Relaxed structures: WMoSe3Te

Biaxial strain was applied to WMoSe3Te in the (0001) plane. Positive strain is tensile. The atoms and the rest of the lattice relaxed, so that the only stress is the imposed one.

WMoSe3Te (P3m1), -1% biaxial strain in the (0001) plane, relaxed in PBE+D3(BJ) (GPAW):
{"group": "P3m1", "cell": {"a": 3.294, "c": 26.064}, "sites": [["Mo", "1b", "1/3", "2/3", 0.1277], ["Mo", "1b", "1/3", "2/3", 0.6292], ["Se", "1b", "1/3", "2/3", 0.3072], ["Se", "1b", "1/3", "2/3", 0.4361], ["Se", "1b", "1/3", "2/3", 0.8075], ["Se", "1c", "2/3", "1/3", 0.0637], ["Se", "1c", "2/3", "1/3", 0.1917], ["Se", "1c", "2/3", "1/3", 0.6926], ["Te", "1b", "1/3", "2/3", 0.945], ["Te", "1c", "2/3", "1/3", 0.5561], ["W", "1c", "2/3", "1/3", 0.3716], ["W", "1c", "2/3", "1/3", 0.8715]]}

WMoSe3Te (P3m1), +1% biaxial strain in the (0001) plane, relaxed in PBE+D3(BJ) (GPAW):
{"group": "P3m1", "cell": {"a": 3.361, "c": 25.855}, "sites": [["Mo", "1b", "1/3", "2/3", 0.1277], ["Mo", "1b", "1/3", "2/3", 0.6292], ["Se", "1b", "1/3", "2/3", 0.3077], ["Se", "1b", "1/3", "2/3", 0.4357], ["Se", "1b", "1/3", "2/3", 0.8078], ["Se", "1c", "2/3", "1/3", 0.0641], ["Se", "1c", "2/3", "1/3", 0.1913], ["Se", "1c", "2/3", "1/3", 0.6923], ["Te", "1b", "1/3", "2/3", 0.9444], ["Te", "1c", "2/3", "1/3", 0.5567], ["W", "1c", "2/3", "1/3", 0.3717], ["W", "1c", "2/3", "1/3", 0.8714]]}

WMoSe3Te (P3m1), +2% biaxial strain in the (0001) plane, relaxed in PBE+D3(BJ) (GPAW):
{"group": "P3m1", "cell": {"a": 3.394, "c": 25.745}, "sites": [["Mo", "1b", "1/3", "2/3", 0.1277], ["Mo", "1b", "1/3", "2/3", 0.6294], ["Se", "1b", "1/3", "2/3", 0.3079], ["Se", "1b", "1/3", "2/3", 0.4356], ["Se", "1b", "1/3", "2/3", 0.8079], ["Se", "1c", "2/3", "1/3", 0.0642], ["Se", "1c", "2/3", "1/3", 0.1911], ["Se", "1c", "2/3", "1/3", 0.6922], ["Te", "1b", "1/3", "2/3", 0.944], ["Te", "1c", "2/3", "1/3", 0.557], ["W", "1c", "2/3", "1/3", 0.3718], ["W", "1c", "2/3", "1/3", 0.8712]]}

WMoSe3Te (P3m1), +2% biaxial strain in the (0001) plane, other dimensions held, relaxed in PBE+D3(BJ) (GPAW):
{"group": "P3m1", "cell": {"a": 3.394, "c": 25.959}, "sites": [["Mo", "1b", "1/3", "2/3", 0.1276], ["Mo", "1b", "1/3", "2/3", 0.6293], ["Se", "1b", "1/3", "2/3", 0.3084], ["Se", "1b", "1/3", "2/3", 0.4351], ["Se", "1b", "1/3", "2/3", 0.8085], ["Se", "1c", "2/3", "1/3", 0.0646], ["Se", "1c", "2/3", "1/3", 0.1906], ["Se", "1c", "2/3", "1/3", 0.6917], ["Te", "1b", "1/3", "2/3", 0.9436], ["Te", "1c", "2/3", "1/3", 0.5575], ["W", "1c", "2/3", "1/3", 0.3718], ["W", "1c", "2/3", "1/3", 0.8713]]}
